La2Cu4GeSb3 (P-4m2)

This crystal was built from La2Ni4GeSb3 (P-4m2) by replacing Ni by Cu.

Structure relaxed by r2SCAN in our DFT code. Relaxed separately: PBEsol (our DFT code), the machine-learned potential SevenNet-0 and mBEEF (VASP).

Computing times, on virtual CPUs of a shared AMD EPYC server
Method | k-points | One run
r2SCAN (our DFT code) | 7×7×3 | 64 s on 1 CPU
r2SCAN (VASP) | 7×7×3 | not given
PBEsol (our DFT code) | 7×7×3 | 32 s on 1 CPU
revTPSS (VASP) | 7×7×3 | not given
mBEEF (VASP) | 7×7×3 | not given
HSE06 (our DFT code) | 7×7×3 | 64 s on 6 CPUs
HSE06 (VASP) | 8×8×4 | not given
SevenNet-0 | n/a | under 1 s on 1 CPU
One run is the wall time to compute the 10-atom cell from scratch, at fixed geometry with those k-points, plus any analysis of its bands, orbitals and charges, which differs between methods. HSE06 (VASP) takes its exact exchange from every second k-point along each axis.

mBEEF is a meta-GGA that was fitted to molecules, solids and adsorption together. The density of states is a broadened average over interpolated bands, and can be 20% or more from the value at the Fermi level itself.

The crystal is tetragonal (P-4m2). Its primitive cell in POSCAR format:
La2Cu4GeSb3
1.0
4.48 0 0
0 4.48 0
0 0 10.4319
Cu Ge Sb La
4 1 3 2
Direct
0 0 0
0.5 0.5 0
0 0.5 0.6217
0.5 0 0.3783
0.5 0.5 0.5
0 0 0.5
0 0.5 0.8653
0.5 0 0.1347
0 0.5 0.2532
0.5 0 0.7468

At 0 K, PBEsol finds it unstable, with imaginary vibration at the zone centre (down to 36i cm⁻¹).

Method | Formation energy (eV/atom) | Volume per atom (Å³) | Density of states at E_F (states/eV per atom) | Highest phonon at Γ (cm⁻¹)
r2SCAN | −0.598 | 20.94 | 0.22 | n/a
PBEsol | −0.557 | 20.24 | 0.25 | 219
SevenNet-0 | −0.575 | 21.08 | n/a | 197
mBEEF | −0.638 | 20.51 | 0.23 | n/a

It has no band gap in r2SCAN. It has none in HSE06 either. With 10×10×4 k-points in place of 7×7×3, r2SCAN gives a density of states at E_F of 0.18 states/eV per atom.